Relaxed structures: SnSi4C5

The amount of B in SnSi4C5 was varied, by putting it in place of one C atom (site 1 of 5) in cells of 40 and 10 atoms. In each cell the atoms and the lattice relaxed.

B substituting for C (site 1 of 5) in SnSi4C5 (P3m1), 5% B, spin-polarized, relaxed in PBE (Quantum ESPRESSO):
{"group": "P3m1", "cell": {"a": 6.4, "c": 13.242}, "sites": [["B", "1a", 0, 0, 0.95], ["C", "1a", 0, 0, 0.5675], ["C", "1b", "1/3", "2/3", 0.3307], ["C", "1c", "2/3", "1/3", 0.1406], ["C", "1c", "2/3", "1/3", 0.7584], ["C", "3d", 0.0009, 0.5004, 0.95], ["C", "3d", 0.1679, 0.3358, 0.7558], ["C", "3d", 0.1685, 0.337, 0.1433], ["C", "3d", 0.3338, 0.1669, 0.3281], ["C", "3d", 0.5004, 0.0009, 0.5675], ["Si", "1a", 0, 0, 0.8027], ["Si", "1b", "1/3", "2/3", 0.1902], ["Si", "1c", "2/3", "1/3", 0.6142], ["Si", "1c", "2/3", "1/3", 0.9958], ["Si", "3d", 0.0014, 0.5007, 0.8053], ["Si", "3d", 0.1673, 0.3345, 0.6131], ["Si", "3d", 0.169, 0.3379, 0.9986], ["Si", "3d", 0.3334, 0.1667, 0.187], ["Sn", "1a", 0, 0, 0.4003], ["Sn", "3d", 0.5006, 0.0012, 0.4011]]}

B substituting for C (site 1 of 5) in SnSi4C5 (P3m1), 20% B, spin-polarized, relaxed in PBE (Quantum ESPRESSO):
10
Lattice="3.2133 0 0 -1.6066 2.7828 0 0 0 13.5417" pbc="T T T"
Si 0 1.855 0.117
C 0 1.855 2.021
Si 1.607 0.928 2.625
C 1.607 0.928 4.485
Sn 0 0 5.442
C 0 0 7.641
Si 0 1.855 8.254
C 0 1.855 10.142
Si 0 0 10.791
B 0 0 12.805
